Relaxed structures: SnGe2S3

In SnGe2S3, every Ge atom was replaced by Zn or Pb. Each began in the structure of SnGe2S3, and the atoms and the lattice relaxed within its symmetry.

SnPb2S3 (I4/mmm), relaxed in PBE (VASP):
{"group": "I4/mmm", "cell": {"a": 4.212, "c": 17.864}, "sites": [["Pb", "4e", 0, 0, 0.1659], ["S", "2a", 0, 0, 0], ["S", "4e", 0, 0, 0.3367], ["Sn", "2b", 0, 0, 0.5]]}
